Computed properties of SrAl2HfO6 (P4/mmm)

SrAl2HfO6 was modelled from SrAl2ZrO6 (P4/mmm; itself made from LaAlO3 by substitution) by replacing Zr by Hf.

VASP relaxed the cell in PBEsol, with PBE PAW potentials (O, Al, Sr_sv, Hf_pv), a 520 eV cutoff, Gaussian smearing of 0.1 eV. That geometry also served for the hybrid HSE06@PBE (GPAW) and LAK (VASP). A copy was also relaxed with the machine-learned potential SevenNet-l3i5.

Computing times, on virtual CPUs of a shared server
Method | k-points | One run
PBEsol (VASP) | 8×8×4 | not given
LAK (VASP) | 8×8×4 | not given
HSE06@PBE (GPAW) | 5×5×2 | 3.9 min on 2 CPUs
SevenNet-l3i5 | n/a | 3.4 s on 1 CPU
One run is the wall time to compute the 10-atom cell from scratch, at fixed geometry with those k-points, plus any analysis of its bands, orbitals and charges, which differs between methods.

A machine-learned potential finds that this structure, once disturbed, distorts and gains at least 157 meV per atom.

{"space_group": "P4/mmm (No. 123)", "abc_angstrom": [3.671, 3.671, 7.358], "angles": [90, 90, 90], "sites": [["O", "4i", 0, 0.5, 0.2161], ["O", "1a", 0, 0, 0], ["O", "1b", 0, 0, 0.5], ["Al", "2g", 0, 0, 0.246], ["Sr", "1d", 0.5, 0.5, 0.5], ["Hf", "1c", 0.5, 0.5, 0]]}

Al has 6 O at 1.81 to 1.87 Å.

Property | Method and value
Band gap (eV) | PBEsol gives 2.11, HSE06@PBE gives 3.96, LAK gives 2.70
Formation energy (eV/atom) | PBEsol gives −3.055, SevenNet-l3i5 gives −2.908
Volume per atom (Å³) | PBEsol gives 9.92, SevenNet-l3i5 gives 10.20
Bulk modulus (GPa) | SevenNet-l3i5 gives 188
Harmonic-mean electron mass (m_e) | PBEsol gives 0.546
Harmonic-mean hole mass (m_e) | PBEsol gives 0.81

In PBEsol the gap is indirect; the valence edge is mainly O p; the conduction edge is mainly Hf d.

At 0 K, SevenNet-l3i5 finds it unstable, with imaginary vibration at the zone centre (down to 210i cm⁻¹).